Relaxed structures: BiSI

In BiSI, every S atom was replaced by O, Se or Te. Each began in the structure of BiSI, and the atoms and the lattice relaxed within its symmetry.

BiSI (C2/m), relaxed in rev-vdW-DF2 (CP2K):
{"group": "C2/m", "cell": {"a": 12.558, "b": 4.178, "c": 8.91, "beta": 124.45}, "sites": [["Bi", "4i", 0.1616, 0, 0.2699], ["I", "4i", 0.0822, 0.5, 0.8619], ["S", "4i", 0.1636, 0, 0.5703]]}

BiOI (C2/m), relaxed in r2SCAN+D3(BJ) (our DFT code):
{"group": "C2/m", "cell": {"a": 11.683, "b": 4.164, "c": 7.264, "beta": 114.5}, "sites": [["Bi", "4i", 0.188, 0, 0.2848], ["I", "4i", 0.0808, 0.5, 0.8134], ["O", "4i", 0.2423, 0, 0.6025]]}

BiOI (C2/m), relaxed in rVV10 (our DFT code):
{"group": "C2/m", "cell": {"a": 11.835, "b": 4.144, "c": 7.476, "beta": 116.66}, "sites": [["Bi", "4i", 0.1867, 0, 0.2811], ["I", "4i", 0.0766, 0.5, 0.8162], ["O", "4i", 0.2307, 0, 0.5976]]}

BiOI (C2/m), relaxed in HSE06+D3(BJ) (our DFT code):
{"group": "C2/m", "cell": {"a": 11.487, "b": 4.006, "c": 7.334, "beta": 117.7}, "sites": [["Bi", "4i", 0.185, 0, 0.2797], ["I", "4i", 0.0762, 0.5, 0.8145], ["O", "4i", 0.2275, 0, 0.5944]]}

BiSeI (C2/m), relaxed in rVV10 (our DFT code):
{"group": "C2/m", "cell": {"a": 13.113, "b": 4.235, "c": 9.098, "beta": 125.48}, "sites": [["Bi", "4i", 0.1512, 0, 0.2632], ["I", "4i", 0.0841, 0.5, 0.8688], ["Se", "4i", 0.1641, 0, 0.5809]]}

BiSeI (C2/m), relaxed in HSE06+D3(BJ) (our DFT code):
{"group": "C2/m", "cell": {"a": 12.713, "b": 4.106, "c": 8.771, "beta": 125.76}, "sites": [["Bi", "4i", 0.1521, 0, 0.2589], ["I", "4i", 0.0838, 0.5, 0.8672], ["Se", "4i", 0.1626, 0, 0.5773]]}

BiSeI (C2/m), relaxed in rev-vdW-DF2 (CP2K):
{"group": "C2/m", "cell": {"a": 13.182, "b": 4.227, "c": 9.138, "beta": 125.71}, "sites": [["Bi", "4i", 0.1518, 0, 0.2642], ["I", "4i", 0.0828, 0.5, 0.8682], ["Se", "4i", 0.164, 0, 0.5796]]}

BiTeI (C2/m), relaxed in r2SCAN+D3(BJ) (our DFT code):
{"group": "C2/m", "cell": {"a": 13.976, "b": 4.306, "c": 9.429, "beta": 127.44}, "sites": [["Bi", "4i", 0.1374, 0, 0.2562], ["I", "4i", 0.0796, 0.5, 0.8711], ["Te", "4i", 0.1709, 0, 0.5948]]}

BiTeI (C2/m), relaxed in rVV10 (our DFT code):
{"group": "C2/m", "cell": {"a": 13.867, "b": 4.366, "c": 9.405, "beta": 126.36}, "sites": [["Bi", "4i", 0.1382, 0, 0.2547], ["I", "4i", 0.0834, 0.5, 0.8721], ["Te", "4i", 0.1679, 0, 0.5975]]}

BiTeI (C2/m), relaxed in HSE06+D3(BJ) (our DFT code):
{"group": "C2/m", "cell": {"a": 13.481, "b": 4.214, "c": 9.059, "beta": 126.75}, "sites": [["Bi", "4i", 0.1392, 0, 0.2492], ["I", "4i", 0.0831, 0.5, 0.8708], ["Te", "4i", 0.1653, 0, 0.5923]]}

BiSeI (C2/m), held on the lattice of BiSI, relaxed in r2SCAN+D3(BJ) (our DFT code):
{"group": "C2/m", "cell": {"a": 12.672, "b": 4.134, "c": 8.89, "beta": 125.58}, "sites": [["Bi", "4i", 0.152, 0, 0.2613], ["I", "4i", 0.0852, 0.5, 0.8686], ["Se", "4i", 0.1617, 0, 0.5761]]}

BiSeI (C2/m), held on the lattice of BiSI, relaxed in rVV10 (our DFT code):
{"group": "C2/m", "cell": {"a": 12.563, "b": 4.183, "c": 8.89, "beta": 124.4}, "sites": [["Bi", "4i", 0.155, 0, 0.2594], ["I", "4i", 0.088, 0.5, 0.8697], ["Se", "4i", 0.157, 0, 0.5754]]}

BiSeI (C2/m), held on the lattice of BiSI, relaxed in HSE06+D3(BJ) (our DFT code):
{"group": "C2/m", "cell": {"a": 12.105, "b": 4.069, "c": 8.566, "beta": 124.32}, "sites": [["Bi", "4i", 0.156, 0, 0.2555], ["I", "4i", 0.0879, 0.5, 0.8679], ["Se", "4i", 0.1561, 0, 0.5723]]}
